Relaxed structures: BiInF6

Films of BiInF6 were cut with (10-10) or (11-20) faces. Each has the bulk's composition, and bare surfaces. The in-plane lattice was held at the bulk's, and all atoms relaxed.

The (11-20) surface of BiInF6 (R-3), 11.7 Å film, relaxed in PBEsol:
32
Lattice="8.393 -0.0044 0 -0.2995 6.0334 0 0 0 24.2419" pbc="T T F"
F 7.505 2.665 6.114
F 4.378 5.067 7.043
F 1.895 3.172 7.403
Bi 4.17 3.146 7.704
In -0.147 3.132 7.85
F 6.234 3.199 8.569
F 0.103 4.945 8.766
F 3.745 1.272 9.085
F 0.267 1.841 9.391
F 3.658 4.128 9.533
F 5.923 6.006 10.089
In 3.903 5.988 10.569
Bi 8.375 0.02 10.717
F 1.902 5.909 11.135
F 4.5 1.591 11.855
F 7.772 4.244 12.017
F 4.368 4.799 12.225
F 7.94 1.419 12.387
F 1.846 3.139 13.107
Bi 4.064 2.99 13.525
In 8.237 3.056 13.673
F 6.218 3.037 14.153
F 0.089 4.92 14.709
F 3.78 1.174 14.851
F 0.302 1.743 15.157
F 3.644 4.103 15.476
F 5.906 5.844 15.673
In 3.894 5.916 16.392
Bi 7.97 5.897 16.538
F 1.852 5.876 16.839
F 7.763 3.977 17.199
F 4.934 0.345 18.127
